Relaxed structures: GeSiO4

In GeSiO4, every Si atom was replaced by Ti or Sn. Each began in the structure of GeSiO4, and the atoms and the lattice relaxed within its symmetry.

GeTiO4 (Pmmm), relaxed in PBEsol (Quantum ESPRESSO):
{"group": "Pmmm", "cell": {"a": 2.9, "b": 6.392, "c": 6.399}, "sites": [["Ge", "1d", 0.5, 0, 0.5], ["Ge", "1g", 0, 0.5, 0.5], ["O", "2o", 0.5, 0.1952, 0], ["O", "2p", 0.5, 0.3066, 0.5], ["O", "2q", 0, 0, 0.3097], ["O", "2r", 0, 0.5, 0.1996], ["Ti", "1a", 0, 0, 0], ["Ti", "1f", 0.5, 0.5, 0]]}

GeTiO4 (Pmmm), held on the lattice of GeSiO4, relaxed in PBEsol (Quantum ESPRESSO):
{"group": "Pmmm", "cell": {"a": 2.779, "b": 6.088, "c": 6.103}, "sites": [["Ge", "1f", 0.5, 0.5, 0], ["Ge", "1g", 0, 0.5, 0.5], ["O", "2m", 0, 0.3067, 0], ["O", "2n", 0, 0.2042, 0.5], ["O", "2s", 0.5, 0, 0.1986], ["O", "2t", 0.5, 0.5, 0.3021], ["Ti", "1a", 0, 0, 0], ["Ti", "1d", 0.5, 0, 0.5]]}
